Relaxed structures: ScYO3

In ScYO3, every Y atom was replaced by Al or Ti. Each began in the structure of ScYO3, and the atoms and the lattice relaxed within its symmetry.

ScYO3 (R-3c), unstable to distortion according to a learned potential, relaxed in PBEsol:
{"group": "R-3c", "cell": {"a": 5.694, "c": 14.753}, "sites": [["O", "18e", 0, 0.343, 0.25], ["Sc", "6a", 0, 0, 0.25], ["Y", "6b", 0, 0, 0]]}

ScTiO3 (R-3c), held on the lattice of ScYO3, spin-polarized, relaxed in PBEsol:
{"group": "R-3c", "cell": {"a": 5.694, "c": 14.753}, "sites": [["O", "18e", 0, 0.3635, 0.75], ["Sc", "6a", 0, 0, 0.25], ["Ti", "6b", 0, 0, 0]]}
